Relaxed structures: NaI

A uniaxial stress strained NaI along [111]. Positive strain is tensile. The atoms and the rest of the lattice relaxed, so that the only stress is the imposed one.

NaI (Fm-3m), -1.5% uniaxial strain along [111], relaxed in PBEsol (Quantum ESPRESSO):
{"group": "R-3m", "cell": {"a": 4.546, "c": 10.914}, "sites": [["I", "3b", 0, 0, 0.5], ["Na", "3a", 0, 0, 0]]}

NaI (Fm-3m), -1.5% uniaxial strain along [111], relaxed in r2SCAN (GPAW):
{"group": "R-3m", "cell": {"a": 4.594, "c": 11.033}, "sites": [["I", "3b", 0, 0, 0.5], ["Na", "3a", 0, 0, 0]]}

NaI (Fm-3m), -1.5% uniaxial strain along [111], relaxed in PBE+D3 (SIESTA):
{"group": "R-3m", "cell": {"a": 4.554, "c": 10.93}, "sites": [["I", "3b", 0, 0, 0.5], ["Na", "3a", 0, 0, 0]]}

NaI (Fm-3m), -3% uniaxial strain along [111], relaxed in PBEsol (Quantum ESPRESSO):
{"group": "R-3m", "cell": {"a": 4.57, "c": 10.748}, "sites": [["I", "3b", 0, 0, 0.5], ["Na", "3a", 0, 0, 0]]}

NaI (Fm-3m), -3% uniaxial strain along [111], relaxed in r2SCAN (GPAW):
{"group": "R-3m", "cell": {"a": 4.616, "c": 10.865}, "sites": [["I", "3b", 0, 0, 0.5], ["Na", "3a", 0, 0, 0]]}

NaI (Fm-3m), -3% uniaxial strain along [111], relaxed in PBE+D3 (SIESTA):
{"group": "R-3m", "cell": {"a": 4.578, "c": 10.764}, "sites": [["I", "3b", 0, 0, 0.5], ["Na", "3a", 0, 0, 0]]}

NaI (Fm-3m), -4.5% uniaxial strain along [111], relaxed in PBEsol (Quantum ESPRESSO):
{"group": "R-3m", "cell": {"a": 4.595, "c": 10.582}, "sites": [["I", "3b", 0, 0, 0.5], ["Na", "3a", 0, 0, 0]]}

NaI (Fm-3m), -4.5% uniaxial strain along [111], relaxed in PBE (GPAW):
{"group": "R-3m", "cell": {"a": 4.685, "c": 10.803}, "sites": [["I", "3b", 0, 0, 0.5], ["Na", "3a", 0, 0, 0]]}

NaI (Fm-3m), -4.5% uniaxial strain along [111], relaxed in r2SCAN (GPAW):
{"group": "R-3m", "cell": {"a": 4.64, "c": 10.697}, "sites": [["I", "3b", 0, 0, 0.5], ["Na", "3a", 0, 0, 0]]}

NaI (Fm-3m), -4.5% uniaxial strain along [111], relaxed in PBE+D3 (SIESTA):
{"group": "R-3m", "cell": {"a": 4.605, "c": 10.598}, "sites": [["I", "3b", 0, 0, 0.5], ["Na", "3a", 0, 0, 0]]}

NaI (Fm-3m), -4.5% uniaxial strain along [111], other dimensions held, relaxed in PBEsol (Quantum ESPRESSO):
{"group": "R-3m", "cell": {"a": 4.524, "c": 10.582}, "sites": [["I", "3b", 0, 0, 0.5], ["Na", "3a", 0, 0, 0]]}

NaI (Fm-3m), -4.5% uniaxial strain along [111], other dimensions held, relaxed in r2SCAN (GPAW):
{"group": "R-3m", "cell": {"a": 4.573, "c": 10.697}, "sites": [["I", "3b", 0, 0, 0.5], ["Na", "3a", 0, 0, 0]]}

NaI (Fm-3m), -4.5% uniaxial strain along [111], other dimensions held, relaxed in PBE+D3 (SIESTA):
{"group": "R-3m", "cell": {"a": 4.53, "c": 10.598}, "sites": [["I", "3b", 0, 0, 0.5], ["Na", "3a", 0, 0, 0]]}
